Relaxed structures: AuCd

Films of AuCd with (11-20) faces were cut to different thicknesses. Each has the bulk's composition, and bare surfaces. The in-plane lattice was held at the bulk's, and all atoms relaxed.

AuCd (P-6m2), relaxed in PBEsol (GPAW):
{"group": "P-6m2", "cell": {"a": 3.018, "c": 4.638}, "sites": [["Au", "1d", "1/3", "2/3", 0.5], ["Cd", "1a", 0, 0, 0]]}

The (11-20) surface of AuCd (P-6m2), 6.1 Å film, relaxed in PBEsol (GPAW):
8
Lattice="4.6388 0 0 0 5.2262 0 0 0 17.5544" pbc="T T F"
Cd 0 2.394 6.43
Au 2.319 1.095 7.24
Au 2.319 3.699 7.229
Cd 0 5.006 8.002
Cd 0 2.393 9.552
Au 2.319 1.086 10.325
Au 2.319 3.709 10.314
Cd 0 5.007 11.124

The (11-20) surface of AuCd (P-6m2), 7.6 Å film, relaxed in PBEsol (GPAW):
10
Lattice="4.6388 0 0 0 5.2262 0 0 0 19.0726" pbc="T T F"
Cd 0 2.525 6.445
Au 2.319 0.992 6.705
Au 2.319 3.543 7.898
Cd 0 5.16 7.914
Au 2.319 0.839 9.536
Cd 0 2.592 9.536
Au 2.319 3.543 11.175
Cd 0 5.16 11.159
Au 2.319 0.992 12.368
Cd 0 2.525 12.628

The (11-20) surface of AuCd (P-6m2), 9.1 Å film, relaxed in PBEsol (GPAW):
12
Lattice="4.6388 0 0 0 5.2262 0 0 0 20.5907" pbc="T T F"
Cd 0 2.555 6.478
Au 2.319 1.058 6.837
Au 2.319 3.621 7.858
Cd 0 5.172 7.912
Cd 0 2.504 9.513
Au 2.319 0.768 9.736
Au 2.319 3.381 10.854
Cd 0 5.117 11.078
Au 2.319 1.007 12.732
Cd 0 2.559 12.679
Au 2.319 3.671 13.754
Cd 0 5.168 14.112

The (11-20) surface of AuCd (P-6m2), 10.6 Å film, relaxed in PBEsol (GPAW):
14
Lattice="4.6388 0 0 0 5.2262 0 0 0 22.1088" pbc="T T F"
Cd 0 2.597 6.416
Au 2.319 1.107 6.768
Au 2.319 3.654 7.829
Cd 0 5.212 7.877
Cd 0 2.532 9.503
Au 2.319 0.745 9.626
Au 2.319 3.298 11.054
Cd 0 5.073 11.054
Au 2.319 0.745 12.483
Cd 0 2.532 12.606
Cd 0 5.212 14.231
Au 2.319 3.654 14.28
Au 2.319 1.107 15.34
Cd 0 2.597 15.693
